BaScGa (P4/nmm)

This crystal was derived from BaScSn (P4/nmm) by replacing Sn by Ga.

Structure relaxed by r2SCAN in our DFT code. Relaxed separately: the hybrid HSE06 (our DFT code), PBEsol (our DFT code) and the machine-learned potential SevenNet-l3i5.

Computing times, on virtual CPUs of a shared AMD EPYC server
Method | k-points | One run
r2SCAN (our DFT code) | 8×8×5 | 54 s on 1 CPU
PBEsol (our DFT code) | 8×8×5 | 30 s on 1 CPU
revTPSS (VASP) | 8×8×5 | not given
HISS (our DFT code) | 7×7×4 | 42 s on 4 CPUs
HSE06 (our DFT code) | 7×7×4 | 39 s on 4 CPUs
SevenNet-l3i5 | n/a | under 1 s on 1 CPU
One run is the wall time to compute the 6-atom cell from scratch, at fixed geometry with those k-points, plus any analysis of its bands, orbitals and charges, which differs between methods.

HSE06 tends to make a metal's bands too wide and its moments too large, so a GGA is often nearer to measurement. The density of states is a broadened average over interpolated bands, and can be 20% or more from the value at the Fermi level itself.

The crystal is tetragonal (P4/nmm). Its primitive cell in extended XYZ format, in Å:
6
Lattice="4.9521 0 0 0 4.9521 0 0 0 7.5603" pbc="T T T"
Sc 0 0 0
Sc 2.476 2.476 0
Ga 2.476 0 6.181
Ga 0 2.476 1.379
Ba 2.476 0 2.752
Ba 0 2.476 4.809

Property | r2SCAN | HSE06 | PBEsol | SevenNet-l3i5
Formation energy (eV/atom) | −0.468 | −0.443 | −0.382 | −0.431
Volume per atom (Å³) | 30.90 | 31.25 | 29.43 | 32.46
Bulk modulus (GPa) | n/a | 34 | 35 | 26
Density of states at E_F (states/eV per atom) | 0.32 | 0.25 | 0.59 | n/a
Shear modulus (GPa) | n/a | 21 | 18 | 13
Debye temperature from elasticity (K) | n/a | 228 | 208 | 178
Highest phonon at Γ (cm⁻¹) | n/a | 200 | 202 | 223

It has no band gap in r2SCAN, and the states at the Fermi level are mainly Ga p and Sc d. It has none in HISS or HSE06 either.

At 0 K, PBEsol finds no imaginary vibration in a supercell of 48 atoms.